Relaxed structures: MnCoF4

A uniaxial stress strained MnCoF4 along [010]. Positive strain is tensile. Indices refer to the conventional cell of the ordered crystal (Cmm2). On the tetragonal axes of the simpler crystal in which Mn and Co aren't told apart, [010] is of the type <110>. The atoms and the rest of the lattice relaxed, so that the only stress is the imposed one.

MnCoF4 (Cmm2), -1.6% uniaxial strain along [010], spin-polarized, relaxed in PBE (VASP):
{"group": "Cmm2", "cell": {"a": 6.726, "b": 6.823, "c": 3.301}, "sites": [["Co", "2b", 0, 0.5, 0.4963], ["F", "4d", 0.1899, 0.5, 0.0032], ["F", "4e", 0, 0.2018, 0.502], ["Mn", "2a", 0, 0, 0.9934]]}

MnCoF4 (Cmm2), -0.8% uniaxial strain along [010], spin-polarized, relaxed in PBE (VASP):
{"group": "Cmm2", "cell": {"a": 6.781, "b": 6.826, "c": 3.288}, "sites": [["Co", "2b", 0, 0.5, 0.496], ["F", "4d", 0.1901, 0.5, 0.0028], ["F", "4e", 0, 0.2017, 0.5021], ["Mn", "2a", 0, 0, 0.9941]]}

MnCoF4 (Cmm2), +0.8% uniaxial strain along [010], spin-polarized, relaxed in PBE (VASP):
{"group": "Cmm2", "cell": {"a": 6.835, "b": 6.89, "c": 3.263}, "sites": [["Co", "2b", 0, 0.5, 0.5042], ["F", "4d", 0.2016, 0, 0.4978], ["F", "4e", 0, 0.3097, 0.9976], ["Mn", "2a", 0, 0, 0.0051]]}

MnCoF4 (Cmm2), +1.6% uniaxial strain along [010], spin-polarized, relaxed in PBE (VASP):
{"group": "Cmm2", "cell": {"a": 6.839, "b": 6.945, "c": 3.252}, "sites": [["Co", "2b", 0, 0.5, 0.5044], ["F", "4d", 0.2016, 0, 0.4977], ["F", "4e", 0, 0.3096, 0.9978], ["Mn", "2a", 0, 0, 0.0047]]}

MnCoF4 (Cmm2), +1.6% uniaxial strain along [010], other dimensions held, spin-polarized, relaxed in PBE (VASP):
{"group": "Cmm2", "cell": {"a": 6.831, "b": 6.945, "c": 3.275}, "sites": [["Co", "2b", 0, 0.5, 0.5044], ["F", "4d", 0.2011, 0, 0.4977], ["F", "4e", 0, 0.3101, 0.9977], ["Mn", "2a", 0, 0, 0.0047]]}
